Monoclinic K2VF5 from first principles

The starting structure is that of K2FeF5 (C2/m), with Fe replaced by V.

VASP relaxed the atoms and the lattice in PBE+U, with PBE PAW potentials (F, K_sv, V_pv), a 520 eV cutoff, Gaussian smearing of 0.05 eV, U = 3.25 eV on V d and 4×4×4 k-points along the computed cell's own vectors. r2SCAN was run once at that geometry, with no U, from the same starting spins. The spins are collinear and spin–orbit coupling is left out, so no moment has an orbital part. An atom's moment is the part within a sphere round it, so the atoms' moments needn't add up to the cell's. In a test, such moments on V to Ni lay typically 0.2 to 0.4 μB from measured ordered moments. In a test, a search of spin orders like the one below ended with antiparallel spins for three in four known antiferromagnets, and with parallel ones for seven in eight ferromagnets.

Computing times, on virtual CPUs of a shared Intel Xeon server
Method | k-points | Work | Runs | Total CPU time
PBE+U (VASP) | 4×4×4 | 1 cell of 16 atoms, relaxed | 5 | 2.3 h
r2SCAN (VASP) | 4×4×4 | 1 cell of 16 atoms, fixed geometry | 1 | 67 min
A total includes any relaxation, mostly from another method's geometry, and further runs for band edges, spin states, other properties or references, whose cells and meshes can differ.

The PBE+U formation energy is against the pure elements, each relaxed by the same method but with no U on V. It includes the fitted corrections of Wang et al. (2021) that the Materials Project uses: −0.462 eV for each F and −1.700 eV for each V. In a test on known compounds, such values lay typically 0.05 eV per atom from measured enthalpies, and over 0.18 in one case of ten. It doesn't show whether the crystal is stable against other compounds.

The crystal is monoclinic (C2/m). Its 16-atom cell in fractional coordinates:
a, b, c = 7.239, 7.239, 7.482 Å; α, β, γ = 115.22°, 115.22°, 48°
F 0.5 0 0.5
F 0 0.5 0.5
F 0.9423 0.9423 0.6694
F 0.0577 0.0577 0.3306
F 0.6529 0.6529 0.6827
F 0.3471 0.3471 0.3173
F 0.6217 0.0986 0.9199
F 0.0986 0.6217 0.9199
F 0.3783 0.9014 0.0801
F 0.9014 0.3783 0.0801
K 0.5262 0.5262 0.2483
K 0.4738 0.4738 0.7517
K 0.8342 0.8342 0.2265
K 0.1658 0.1658 0.7735
V 0.8091 0.8091 0.7154
V 0.1909 0.1909 0.2846

Spin moments in μB, in the same order of atoms:
PBE+U: 0.00 0.00 0.00 0.00 0.00 0.00 0.01 0.01 −0.01 −0.01 0.00 0.00 0.00 0.00 1.89 −1.89
r2SCAN: 0.00 0.00 0.00 0.00 0.00 0.00 0.01 0.01 −0.01 −0.01 0.00 0.00 0.00 0.00 1.84 −1.84

Net spin moment of the 16-atom cell: PBE+U gives 0.00 μB, r2SCAN gives 0.00 μB
Formation energy: PBE+U gives −3.212 eV/atom
Volume: PBE+U gives 16.11 Å³ per atom

In PBE+U the state given has antiparallel spins that cancel, and a gap at the computed k-points. Its spins started with sizes of 3 μB on V. The crystal was first relaxed from a start with parallel spins, and one other pattern of signs was then tried at that geometry. That lay 6 meV per atom of V below the first state, so it was relaxed in its turn and is the one given. The first had parallel spins, with a net moment of 4.00 μB for this cell. So small a difference leaves the true order open. The relaxation kept the symmetry of the atoms and their starting spins. Any distortions of under 0.02 Å were then averaged out.